Relaxed structures: Zr4GeP2

One point defect at a time was put into Zr4GeP2: P vacancy; Zr-on-Ge antisite. The perfect cell has 28 atoms. Its lattice was held, and the atoms relaxed.

A neutral P vacancy in Zr4GeP2 (P21/m), 28-atom cell, relaxed in r2SCAN:
27
Lattice="-1.869 6.0032 0 7.476 0 0 -3.738 0 -12.41" pbc="T T T"
Zr 0.021 0.146 -12.281
Zr 3.726 0.145 -12.27
P -0.003 4.451 -11.66
Zr -1.817 2.785 -10.896
Zr 1.807 2.798 -10.882
Ge -0.026 1.217 -9.47
Ge 3.756 1.309 -9.479
Zr -3.758 5.182 -9.517
Zr 0.021 5.313 -9.295
Zr -1.854 2.67 -7.733
Zr 1.852 2.652 -7.724
P 3.734 4.326 -7.093
P 0.003 4.298 -6.976
Zr -1.88 5.871 -6.041
Zr 1.878 5.857 -6.003
P -1.872 1.597 -5.452
P 1.872 1.583 -5.444
Zr 0.005 3.212 -4.668
Zr 3.734 3.24 -4.744
Ge -1.871 4.733 -3.171
Ge 1.872 4.738 -3.174
Zr 1.861 0.707 -3.063
Zr 5.616 0.719 -3.08
Zr 3.734 3.329 -1.494
Zr 0.011 3.408 -1.385
P 1.858 1.689 -0.755
P 5.625 1.713 -0.755

A neutral P vacancy in Zr4GeP2 (P21/m), 28-atom cell, relaxed in PBEsol:
27
Lattice="-1.8589 5.9042 0 7.4358 0 0 -3.7179 0 -12.3139" pbc="T T T"
Zr 0.023 0.14 -12.2
Zr 3.705 0.133 -12.192
P -0.002 4.379 -11.564
Zr -1.814 2.751 -10.812
Zr 1.801 2.754 -10.795
Zr -3.742 5.079 -9.454
Ge -0.031 1.2 -9.396
Ge 3.739 1.292 -9.404
Zr 0.023 5.221 -9.215
Zr -1.844 2.625 -7.67
Zr 1.841 2.608 -7.664
P 3.713 4.255 -7.042
P 0.003 4.222 -6.912
Zr -1.87 5.786 -6.021
Zr 1.868 5.773 -5.982
P -1.862 1.572 -5.405
P 1.862 1.559 -5.403
Zr 3.714 3.184 -4.713
Zr 0.005 3.149 -4.63
Zr 5.586 0.711 -3.051
Ge -1.859 4.642 -3.136
Ge 1.861 4.649 -3.143
Zr 1.852 0.702 -3.039
Zr 3.712 3.272 -1.477
Zr 0.014 3.368 -1.346
P 1.847 1.659 -0.743
P 5.598 1.689 -0.746

A neutral Zr-on-Ge antisite in Zr4GeP2 (P21/m), 28-atom cell, relaxed in r2SCAN:
28
Lattice="-1.869 6.0032 0 7.476 0 0 -3.738 0 -12.41" pbc="T T T"
Zr -3.687 0.044 -12.292
P -3.741 4.285 -11.656
P -0.002 4.421 -11.68
Zr -1.762 2.783 -10.96
Zr 1.752 2.758 -10.961
Ge -0.072 1.251 -9.308
Zr 3.775 1.492 -9.308
Zr -3.757 5.184 -9.308
Zr 0.009 5.388 -9.308
Zr -1.762 2.783 -7.655
Zr 1.752 2.758 -7.654
P 3.735 4.285 -6.959
P -0.002 4.421 -6.935
Zr 3.789 0.044 -6.323
Zr -1.907 5.941 -6.067
P -1.863 1.65 -5.403
P 1.87 1.607 -5.419
Zr 3.722 3.235 -4.679
Zr 0.024 3.256 -4.68
Ge -1.865 4.727 -3.195
Zr 1.876 0.657 -3.102
Zr 5.614 0.657 -3.103
Ge 1.873 4.727 -3.01
Zr -0.016 3.235 -1.526
Zr 3.762 3.256 -1.525
P 1.875 1.65 -0.802
P 5.608 1.607 -0.786
Zr 1.831 5.941 -0.138

A neutral Zr-on-Ge antisite in Zr4GeP2 (P21/m), 28-atom cell, relaxed in PBEsol:
28
Lattice="-1.8589 5.9042 0 7.4358 0 0 -3.7179 0 -12.3139" pbc="T T T"
Zr -3.66 0.025 -12.247
P -3.72 4.206 -11.552
P -0.002 4.36 -11.59
Zr -1.747 2.737 -10.873
Zr 1.736 2.713 -10.879
Ge -0.056 1.233 -9.235
Zr 3.742 1.497 -9.235
Zr -3.758 5.131 -9.235
Zr 0.019 5.29 -9.235
Zr -1.747 2.737 -7.598
Zr 1.736 2.713 -7.592
P 3.716 4.206 -6.919
P -0.002 4.36 -6.881
Zr 3.775 0.025 -6.223
Zr -1.903 5.856 -6.038
P -1.852 1.63 -5.364
P 1.86 1.575 -5.382
Zr 0.028 3.196 -4.65
Zr 3.698 3.176 -4.652
Zr 1.866 0.647 -3.077
Zr 5.584 0.647 -3.08
Ge -1.855 4.633 -3.148
Ge 1.863 4.633 -3.009
Zr -0.02 3.176 -1.505
Zr 3.746 3.196 -1.506
P 1.866 1.63 -0.793
P 5.578 1.575 -0.775
Zr 1.815 5.856 -0.118
